Relaxed structures: TiTaC

In TiTaC, one Ta atom in 8 (site 1 of 2) was replaced by Zr, Sn or Hf. All runs used one cell of 24 atoms, in which the atoms and the lattice relaxed.

TiTaC (R3m), relaxed in r2SCAN+rVV10:
{"group": "R3m", "cell": {"a": 6.095, "c": 14.96}, "sites": [["C", "3a", 0, 0, 0.876], ["C", "9b", 0.0029, 0.5015, 0.3728], ["Ta", "3a", 0, 0, 0.1254], ["Ta", "9b", 0.1667, 0.3334, 0.458], ["Ti", "3a", 0, 0, 0.6287], ["Ti", "9b", 0.0093, 0.5047, 0.6259]]}

TiTaC (R3m), relaxed in HSE06:
{"group": "R3m", "cell": {"a": 6.087, "c": 14.944}, "sites": [["C", "3a", 0, 0, 0.8765], ["C", "9b", 0.003, 0.5015, 0.3723], ["Ta", "3a", 0, 0, 0.1254], ["Ta", "9b", 0.1671, 0.3343, 0.4578], ["Ti", "3a", 0, 0, 0.6294], ["Ti", "9b", 0.0107, 0.5054, 0.6261]]}

Zr substituting for Ta (site 1 of 2) in TiTaC (R3m), 1 in 8, relaxed in r2SCAN:
{"group": "R3m", "cell": {"a": 6.144, "c": 30.112}, "sites": [["C", "3a", 0, 0, 0.4376], ["C", "3a", 0, 0, 0.9378], ["C", "9b", 0.1685, 0.337, 0.5202], ["C", "9b", 0.1708, 0.3415, 0.0187], ["Ta", "3a", 0, 0, 0.5632], ["Ta", "9b", 0.0021, 0.5011, 0.5623], ["Ta", "9b", 0.003, 0.5015, 0.0612], ["Ti", "3a", 0, 0, 0.3131], ["Ti", "3a", 0, 0, 0.8139], ["Ti", "9b", 0.1733, 0.3466, 0.6464], ["Ti", "9b", 0.1747, 0.3494, 0.1476], ["Zr", "3a", 0, 0, 0.065]]}

Zr substituting for Ta (site 1 of 2) in TiTaC (R3m), 1 in 8, relaxed in PBEsol:
{"group": "R3m", "cell": {"a": 6.106, "c": 29.886}, "sites": [["C", "3a", 0, 0, 0.0621], ["C", "3a", 0, 0, 0.5623], ["C", "9b", 0.0033, 0.5016, 0.8131], ["C", "9b", 0.0075, 0.5037, 0.3146], ["Ta", "3a", 0, 0, 0.4369], ["Ta", "9b", 0.1674, 0.3348, 0.771], ["Ta", "9b", 0.1678, 0.3357, 0.272], ["Ti", "3a", 0, 0, 0.1862], ["Ti", "3a", 0, 0, 0.6871], ["Ti", "9b", 0.0127, 0.5063, 0.687], ["Ti", "9b", 0.016, 0.508, 0.1858], ["Zr", "3a", 0, 0, 0.9352]]}

Zr substituting for Ta (site 1 of 2) in TiTaC (R3m), 1 in 8, relaxed in r2SCAN+rVV10:
{"group": "R3m", "cell": {"a": 6.129, "c": 30.041}, "sites": [["C", "3a", 0, 0, 0.0621], ["C", "3a", 0, 0, 0.5623], ["C", "9b", 0.0036, 0.5018, 0.8131], ["C", "9b", 0.0081, 0.504, 0.3147], ["Ta", "3a", 0, 0, 0.4366], ["Ta", "9b", 0.1675, 0.3349, 0.771], ["Ta", "9b", 0.1679, 0.3358, 0.272], ["Ti", "3a", 0, 0, 0.1862], ["Ti", "3a", 0, 0, 0.687], ["Ti", "9b", 0.0123, 0.5062, 0.687], ["Ti", "9b", 0.0152, 0.5076, 0.1858], ["Zr", "3a", 0, 0, 0.9349]]}

Zr substituting for Ta (site 1 of 2) in TiTaC (R3m), 1 in 8, relaxed in HSE06:
{"group": "R3m", "cell": {"a": 6.119, "c": 30.015}, "sites": [["C", "3a", 0, 0, 0.4379], ["C", "3a", 0, 0, 0.9382], ["C", "9b", 0.1685, 0.3369, 0.5199], ["C", "9b", 0.1705, 0.3411, 0.0185], ["Ta", "3a", 0, 0, 0.5634], ["Ta", "9b", 0.0025, 0.5012, 0.5623], ["Ta", "9b", 0.0033, 0.5016, 0.0612], ["Ti", "3a", 0, 0, 0.3133], ["Ti", "3a", 0, 0, 0.8142], ["Ti", "9b", 0.1736, 0.3472, 0.6464], ["Ti", "9b", 0.1748, 0.3495, 0.1476], ["Zr", "3a", 0, 0, 0.0649]]}

Sn substituting for Ta (site 1 of 2) in TiTaC (R3m), 1 in 8, relaxed in r2SCAN:
{"group": "R3m", "cell": {"a": 6.12, "c": 30.277}, "sites": [["C", "3a", 0, 0, 0.4368], ["C", "3a", 0, 0, 0.9378], ["C", "9b", 0.1678, 0.3356, 0.52], ["C", "9b", 0.1721, 0.3441, 0.0173], ["Sn", "3a", 0, 0, 0.0751], ["Ta", "3a", 0, 0, 0.5631], ["Ta", "9b", 0.0015, 0.5007, 0.5625], ["Ta", "9b", 0.0036, 0.5018, 0.0598], ["Ti", "3a", 0, 0, 0.3113], ["Ti", "3a", 0, 0, 0.8155], ["Ti", "9b", 0.1752, 0.3504, 0.6465], ["Ti", "9b", 0.1758, 0.3516, 0.1472]]}

Sn substituting for Ta (site 1 of 2) in TiTaC (R3m), 1 in 8, relaxed in PBEsol:
{"group": "R3m", "cell": {"a": 6.084, "c": 30.024}, "sites": [["C", "3a", 0, 0, 0.4368], ["C", "3a", 0, 0, 0.9379], ["C", "9b", 0.1677, 0.3353, 0.52], ["C", "9b", 0.1714, 0.3428, 0.0176], ["Sn", "3a", 0, 0, 0.0744], ["Ta", "3a", 0, 0, 0.5629], ["Ta", "9b", 0.0011, 0.5006, 0.5625], ["Ta", "9b", 0.0028, 0.5014, 0.06], ["Ti", "3a", 0, 0, 0.3114], ["Ti", "3a", 0, 0, 0.8152], ["Ti", "9b", 0.1749, 0.3497, 0.6465], ["Ti", "9b", 0.1755, 0.3509, 0.1471]]}

Sn substituting for Ta (site 1 of 2) in TiTaC (R3m), 1 in 8, relaxed in r2SCAN+rVV10:
{"group": "R3m", "cell": {"a": 6.105, "c": 30.193}, "sites": [["C", "3a", 0, 0, 0.0621], ["C", "3a", 0, 0, 0.5631], ["C", "9b", 0.0022, 0.5011, 0.8133], ["C", "9b", 0.0105, 0.5052, 0.316], ["Sn", "3a", 0, 0, 0.9253], ["Ta", "3a", 0, 0, 0.4368], ["Ta", "9b", 0.1672, 0.3343, 0.7708], ["Ta", "9b", 0.1681, 0.3362, 0.2733], ["Ti", "3a", 0, 0, 0.1846], ["Ti", "3a", 0, 0, 0.6886], ["Ti", "9b", 0.0161, 0.508, 0.6868], ["Ti", "9b", 0.0172, 0.5086, 0.1862]]}

Sn substituting for Ta (site 1 of 2) in TiTaC (R3m), 1 in 8, relaxed in HSE06:
{"group": "R3m", "cell": {"a": 6.097, "c": 30.192}, "sites": [["C", "3a", 0, 0, 0.4372], ["C", "3a", 0, 0, 0.9381], ["C", "9b", 0.1678, 0.3356, 0.5197], ["C", "9b", 0.1722, 0.3443, 0.017], ["Sn", "3a", 0, 0, 0.0752], ["Ta", "3a", 0, 0, 0.5632], ["Ta", "9b", 0.0021, 0.501, 0.5625], ["Ta", "9b", 0.0043, 0.5022, 0.0598], ["Ti", "3a", 0, 0, 0.3114], ["Ti", "3a", 0, 0, 0.8158], ["Ti", "9b", 0.1758, 0.3516, 0.6466], ["Ti", "9b", 0.1762, 0.3524, 0.1473]]}

Hf substituting for Ta (site 1 of 2) in TiTaC (R3m), 1 in 8, relaxed in r2SCAN:
{"group": "R3m", "cell": {"a": 6.136, "c": 30.083}, "sites": [["C", "3a", 0, 0, 0.0621], ["C", "3a", 0, 0, 0.5624], ["C", "9b", 0.0035, 0.5017, 0.8132], ["C", "9b", 0.0066, 0.5033, 0.3143], ["Hf", "3a", 0, 0, 0.9358], ["Ta", "3a", 0, 0, 0.4369], ["Ta", "9b", 0.1675, 0.3351, 0.771], ["Ta", "9b", 0.1679, 0.3357, 0.2719], ["Ti", "3a", 0, 0, 0.1858], ["Ti", "3a", 0, 0, 0.6866], ["Ti", "9b", 0.0126, 0.5063, 0.687], ["Ti", "9b", 0.0148, 0.5074, 0.186]]}

Hf substituting for Ta (site 1 of 2) in TiTaC (R3m), 1 in 8, relaxed in PBEsol:
{"group": "R3m", "cell": {"a": 6.099, "c": 29.861}, "sites": [["C", "3a", 0, 0, 0.062], ["C", "3a", 0, 0, 0.5623], ["C", "9b", 0.0032, 0.5016, 0.8132], ["C", "9b", 0.0061, 0.503, 0.3143], ["Hf", "3a", 0, 0, 0.9359], ["Ta", "3a", 0, 0, 0.4371], ["Ta", "9b", 0.1673, 0.3345, 0.7709], ["Ta", "9b", 0.1676, 0.3351, 0.2718], ["Ti", "3a", 0, 0, 0.186], ["Ti", "3a", 0, 0, 0.6867], ["Ti", "9b", 0.0123, 0.5061, 0.687], ["Ti", "9b", 0.0148, 0.5074, 0.1861]]}

Hf substituting for Ta (site 1 of 2) in TiTaC (R3m), 1 in 8, relaxed in r2SCAN+rVV10:
{"group": "R3m", "cell": {"a": 6.121, "c": 30.01}, "sites": [["C", "3a", 0, 0, 0.0621], ["C", "3a", 0, 0, 0.5623], ["C", "9b", 0.0035, 0.5017, 0.8133], ["C", "9b", 0.0065, 0.5032, 0.3143], ["Hf", "3a", 0, 0, 0.9357], ["Ta", "3a", 0, 0, 0.4368], ["Ta", "9b", 0.1673, 0.3346, 0.7709], ["Ta", "9b", 0.1676, 0.3352, 0.2718], ["Ti", "3a", 0, 0, 0.186], ["Ti", "3a", 0, 0, 0.6867], ["Ti", "9b", 0.0118, 0.5059, 0.687], ["Ti", "9b", 0.0139, 0.5069, 0.1861]]}

Hf substituting for Ta (site 1 of 2) in TiTaC (R3m), 1 in 8, relaxed in HSE06:
{"group": "R3m", "cell": {"a": 6.114, "c": 29.991}, "sites": [["C", "3a", 0, 0, 0.0618], ["C", "3a", 0, 0, 0.5621], ["C", "9b", 0.0035, 0.5017, 0.8135], ["C", "9b", 0.0065, 0.5033, 0.3146], ["Hf", "3a", 0, 0, 0.9357], ["Ta", "3a", 0, 0, 0.4367], ["Ta", "9b", 0.1678, 0.3356, 0.771], ["Ta", "9b", 0.1681, 0.3362, 0.272], ["Ti", "3a", 0, 0, 0.1856], ["Ti", "3a", 0, 0, 0.6864], ["Ti", "9b", 0.0134, 0.5067, 0.6869], ["Ti", "9b", 0.0152, 0.5076, 0.1859]]}
